Relaxed structures: InNbS2Se2

In InNbS2Se2, a fraction x of the In atoms was replaced by Sc. Every composition used one cell of 12 atoms with 2 of these sites, and the atoms and the lattice relaxed.

ScNbS2Se2 (Pm), relaxed in PBE+D3(BJ):
{"group": "Pm", "cell": {"a": 5.772, "b": 3.527, "c": 6.23, "beta": 90.39}, "sites": [["Nb", "1b", 0.9876, 0.5, 0.9992], ["S", "1a", 0.744, 0, 0.1558], ["S", "1b", 0.7433, 0.5, 0.6825], ["Sc", "1a", 0.9824, 0, 0.5007], ["Se", "1a", 0.2736, 0, 0.8381], ["Se", "1b", 0.2691, 0.5, 0.3237]]}
